Crystal record: TaNb2Ru9 (P4/mmm)

The starting structure is that of NbRu3 (Pm-3m), with 1/3 of the Nb replaced by Ta in one ordered arrangement.

How was it computed?
PBE: plane-wave DFT (VASP), gave the structure
PET-MAD-S 1.6: machine-learned potential, relaxed for itself

Computing times, on virtual CPUs of a shared server
Method | k-points | One run
PBE (VASP) | 8×8×3 | not given
r2SCAN (Quantum ESPRESSO) | 8×8×3 | 9.6 min on 8 CPUs
PET-MAD-S 1.6 | n/a | under 1 s on 1 CPU
One run is the wall time to compute the 12-atom cell from scratch, at fixed geometry with those k-points, plus any analysis of its bands, orbitals and charges, which differs between methods.

The density of states is a broadened average over interpolated bands, and can be 20% or more from the value at the Fermi level itself. The k-mesh alone can make changes of about 3% in the density of states, so its trend here is hardly resolved.

Where are the atoms?
The crystal is tetragonal (P4/mmm). Its primitive cell in extended XYZ format, in Å:
12
Lattice="2.752 0 2.752 2.752 0 -2.752 0 11.6933 0" pbc="T T T"
Nb 0 7.798 0
Nb 0 3.895 0
Ru 1.376 9.743 -1.376
Ru 2.752 7.79 0
Ru 1.376 9.743 1.376
Ru 1.376 1.95 -1.376
Ru 2.752 0 0
Ru 1.376 1.95 1.376
Ru 1.376 5.847 -1.376
Ru 2.752 3.903 0
Ru 1.376 5.847 1.376
Ta 0 0 0

What is known of its stability?
At 0 K, PET-MAD-S 1.6 finds no imaginary vibration in a supercell of 48 atoms.

What does the calculation predict?
Property | Method and value
Formation energy (eV/atom) | PBE gives −0.156, PET-MAD-S 1.6 gives −0.159
Volume per atom (Å³) | PBE gives 14.76, PET-MAD-S 1.6 gives 14.55
Bulk modulus (GPa) | PET-MAD-S 1.6 gives 240
Density of states within 0.4 eV of E_F (states/eV per atom) | PBE gives 1.12

It has no band gap in PBE, and the states at the Fermi level are mainly Ru d.